BaBiAgSSe2 (Cmcm)

BaBiAgSSe2 was built from BaScCuSSe2 (Cmcm) by replacing Cu by Li, then replacing Sc by Bi, then replacing Li by Ag.

r2SCAN: meta-GGA DFT (VASP), gave the structure
HSE06: hybrid DFT (VASP), at the r2SCAN geometry
PBEsol: plane-wave DFT (VASP), relaxed for itself
PET-OMAD-S+D3(BJ): machine-learned potential, relaxed for itself

Computing times, on virtual CPUs of a shared Intel Xeon server
Method | k-points | One run
r2SCAN (VASP) | 7×7×3 | not given
r2SCAN (GPAW) | 7×7×3 | 10 min on 8 CPUs
PBEsol (VASP) | 7×7×3 | not given
SCAN (VASP) | 7×7×3 | not given
v2-sregTM (VASP) | 7×7×3 | not given
HSE06 (VASP) | 4×4×2 | not given
PET-OMAD-S+D3(BJ) | n/a | under 1 s on 1 CPU
One run is the wall time to compute the 12-atom cell from scratch, at fixed geometry with those k-points, plus any analysis of its bands, orbitals and charges, which differs between methods.

Spin-orbit coupling is left out of the properties listed below, though the crystal holds Bi. The formation energy's elemental references include the S8 molecule.

Property | r2SCAN | HSE06 | PBEsol | PET-OMAD-S+D3(BJ)
Band gap (eV) | 1.63 | 1.93 | 1.29 | n/a
Formation energy (eV/atom) | −1.051 | n/a | −0.926 | −0.966
Volume per atom (Å³) | 26.94 | n/a | 25.70 | 24.51
Bulk modulus (GPa) | n/a | n/a | n/a | 56
Harmonic-mean electron mass (m_e) | 0.337 | n/a | 0.291 | n/a
Harmonic-mean hole mass (m_e) | 0.41 | n/a | 0.36 | n/a

In r2SCAN the gap is indirect; the conduction edge is mainly Bi p.

At 0 K, PET-OMAD-S+D3(BJ) finds no imaginary vibration in a supercell of 48 atoms.

data_BaBiAgSSe2
_symmetry_space_group_name_H-M 'Cmcm'
_symmetry_Int_Tables_number 63
_cell_length_a 4.318
_cell_length_b 13.986
_cell_length_c 10.708
_cell_angle_alpha 90
_cell_angle_beta 90
_cell_angle_gamma 90
loop_
_atom_site_label
_atom_site_fract_x
_atom_site_fract_y
_atom_site_fract_z
S1 0 0.0749 0.25
Bi1 0 0 0
Ag1 0 0.4711 0.25
Se1 0 0.3573 0.0499
Ba1 0 0.7416 0.25